AuCuAgS2 (P4/mmm)

This crystal was derived from AuAg2S2 (I4/mmm) by making a 1 + 1 superlattice of Ag and Cu (100) planes (on the ordered crystal's own axes).

Method
The geometry is from PBEsol (Quantum ESPRESSO, 50 Ry cutoff) under symmetry constraints. Values from the machine-learned potential PET-OMat-S, r2SCAN (VASP) and MS0 (VASP) follow a separate relaxation.

Computing times, on virtual CPUs of a shared Intel Xeon server
Method | k-points | One run
PBEsol (Quantum ESPRESSO) | 9×9×2 | 3.6 min on 8 CPUs
r2SCAN (VASP) | 9×9×2 | not given
MS0 (VASP) | 9×9×2 | not given
PET-OMat-S | n/a | under 1 s on 1 CPU
One run is the wall time to compute the 10-atom cell from scratch, at fixed geometry with those k-points, plus any analysis of its bands, orbitals and charges, which differs between methods.

A machine-learned potential finds that this structure, once disturbed, distorts and gains at least 79 meV per atom. The formation energy's elemental references include the S8 molecule. MS0 is the first meta-GGA “made simple”. The density of states is a broadened average over interpolated bands, and can be 20% or more from the value at the Fermi level itself.

Structure
The crystal is tetragonal (P4/mmm). Its primitive cell in POSCAR format:
AuCuAgS2
1.0
0 3.4649 0
0 0 3.4649
15.0715 0 0
S Cu Ag Au
4 2 2 2
Direct
0 0 0.845
0.5 0.5 0.347
0 0 0.155
0.5 0.5 0.653
0 0 0.657
0 0 0.343
0.5 0.5 0.1457
0.5 0.5 0.8543
0 0 0
0.5 0.5 0.5

Properties
Formation energy (eV/atom): PBEsol gives 0.004, PET-OMat-S gives −0.004, r2SCAN gives −0.083, MS0 gives 0.051
Volume per atom (Å³): PBEsol gives 18.09, PET-OMat-S gives 19.96, r2SCAN gives 19.17, MS0 gives 19.53
Density of states within 0.4 eV of E_F (states/eV per atom): PBEsol gives 0.21, r2SCAN gives 0.21, MS0 gives 0.21

It has no band gap in PBEsol, and the states at the Fermi level are mainly S p and Cu d.

Stability
At 0 K, PET-OMat-S finds it unstable, with imaginary vibration in a supercell of 40 atoms (down to 122i cm⁻¹).